Computed properties of MoNbS3Se (P-6m2)

MoNbS3Se was modelled from MoReS3Se (P-6m2; itself made from MoS2 by substitution) by replacing Re by Nb.

How was it computed?
We optimised the atoms and lattice with plane-wave PBE+D3(BJ) in VASP, keeping the symmetry.

Computing times, on virtual CPUs of a shared server
Method | k-points | One run
PBE+D3(BJ) (VASP) | 11×11×1 | 4.8 min on 2 CPUs
SCAN (VASP) | 11×11×1 | 21 min on 2 CPUs
One run is the wall time to compute the 12-atom cell from scratch, at fixed geometry with those k-points, plus any analysis of its bands, orbitals and charges, which differs between methods.

The density of states is a broadened average over interpolated bands, and can be 20% or more from the value at the Fermi level itself. The orbitals' densities at the program's own Fermi level add up to more than the PBE+D3(BJ) density of states. Two such values in three are over 10% too low, and some by half. The formation energy's elemental references include the S8 molecule. A review of the runs doubts the density of states, as the average over energy may be far from the value at the Fermi level itself, and can even change the other way.

Where are the atoms?
The crystal is hexagonal (P-6m2). Its primitive cell in extended XYZ format, in Å:
12
Lattice="1.6253 -2.8151 0 1.6253 2.8151 0 0 0 24.333" pbc="T T T"
S 1.625 0.938 1.531
S 1.625 -0.938 7.789
S 1.625 0.938 22.802
S 1.625 -0.938 16.544
S 1.625 0.938 13.697
S 1.625 0.938 10.636
Se 1.625 -0.938 4.465
Se 1.625 -0.938 19.868
Mo 1.625 -0.938 0
Mo 1.625 -0.938 12.167
Nb 1.625 0.938 6.232
Nb 1.625 0.938 18.101

What does the calculation predict?
Property | PBE+D3(BJ)
Formation energy (eV/atom) | −0.975
Volume per atom (Å³) | 18.56
Density of states within 0.4 eV of E_F (states/eV per atom) | 0.37

It has no band gap in PBE+D3(BJ), and the states at the Fermi level are mainly Nb d.